Relaxed structures: BaSrHf2O6

One point defect at a time was put into BaSrHf2O6: O vacancy (site 1 of 2); O vacancy (site 2 of 2); Li interstitial. The perfect cell has 30 atoms. Its lattice was held, and the atoms relaxed.

A neutral O vacancy (site 1 of 2) in BaSrHf2O6 (Cmmm), 30-atom cell, relaxed in PBE (VASP):
{"group": "C2", "cell": {"a": 11.793, "b": 8.341, "c": 9.325, "beta": 108.46}, "sites": [["Ba", "2a", 0, 0.6675, 0], ["Ba", "4c", 0.1657, 0.1688, 0.6646], ["Hf", "4c", 0.0824, 0.9168, 0.3332], ["Hf", "4c", 0.0831, 0.418, 0.3322], ["Hf", "4c", 0.2498, 0.4168, 0.9992], ["O", "2b", 0, 0.9124, 0.5], ["O", "4c", 0.0776, 0.1673, 0.3289], ["O", "4c", 0.0866, 0.6655, 0.3403], ["O", "4c", 0.0882, 0.9022, 0.8263], ["O", "4c", 0.0891, 0.4325, 0.8207], ["O", "4c", 0.1535, 0.4067, 0.154], ["O", "4c", 0.1581, 0.9226, 0.1594], ["O", "4c", 0.2408, 0.1663, 0.9881], ["O", "4c", 0.2485, 0.417, 0.5003], ["Sr", "2a", 0, 0.1661, 0], ["Sr", "4c", 0.1624, 0.6667, 0.6657]]}

A neutral O vacancy (site 2 of 2) in BaSrHf2O6 (Cmmm), 30-atom cell, relaxed in PBE (VASP):
29
Lattice="5.8982 0 4.1683 0 5.8982 4.1683 -5.8982 -5.8982 4.1683" pbc="T T T"
Ba -2.949 -2.949 2.084
Sr 0.032 0.045 2.125
O 2.949 0 2.084
O -1.458 -1.456 4.047
O -1.456 1.459 4.048
O -4.436 -4.428 4.13
O 1.452 -1.46 4.077
O 1.456 1.472 4.082
Hf 0 -2.949 4.168
Hf -2.949 0 4.168
Hf 2.939 0 4.166
O 4.456 1.455 4.203
Hf 0 2.95 4.177
O 2.778 -0.003 6.247
O -0.011 2.773 6.245
Ba -2.959 -2.947 6.252
O 0.011 -2.773 6.26
O -2.778 0.003 6.258
Sr 0 0 6.252
Ba 2.959 2.947 6.253
Hf 0 -2.95 8.328
O -4.456 -1.455 8.301
Hf -2.939 0 8.339
O -1.456 -1.472 8.423
O -1.452 1.46 8.428
O 4.436 4.428 8.375
O 1.456 -1.459 8.457
O 1.458 1.456 8.457
Sr -0.032 -0.045 10.38

A neutral Li interstitial in BaSrHf2O6 (Cmmm), 30-atom cell, relaxed in PBE (VASP):
{"group": "C2/m", "cell": {"a": 11.793, "b": 8.341, "c": 9.325, "beta": 108.46}, "sites": [["Ba", "2b", 0, 0.5, 0], ["Ba", "4i", 0.1989, 0, 0.6947], ["Hf", "4e", 0.25, 0.25, 0], ["Hf", "8j", 0.0808, 0.2476, 0.3343], ["Li", "2c", 0, 0, 0.5], ["O", "4f", 0.25, 0.25, 0.5], ["O", "4h", 0, 0.2339, 0.5], ["O", "4i", 0.0764, 0.5, 0.3399], ["O", "4i", 0.0798, 0, 0.3399], ["O", "4i", 0.2472, 0.5, 0.9977], ["O", "8j", 0.0856, 0.2487, 0.8312], ["O", "8j", 0.1624, 0.2428, 0.1646], ["Sr", "2a", 0, 0, 0], ["Sr", "4i", 0.169, 0.5, 0.6706]]}
